Relaxed structures: Ga2TeSe

In Ga2TeSe, every Ga atom was replaced by Al or In. Each began in the structure of Ga2TeSe, and the atoms and the lattice relaxed within its symmetry.

Al2TeSe (R3m), held on the lattice of Ga2TeSe, relaxed in PBE+D3(BJ) (VASP):
{"group": "R3m", "cell": {"a": 3.937, "c": 24.279}, "sites": [["Al", "3a", 0, 0, 0.0497], ["Al", "3a", 0, 0, 0.9451], ["Se", "3a", 0, 0, 0.5678], ["Te", "3a", 0, 0, 0.7715]]}
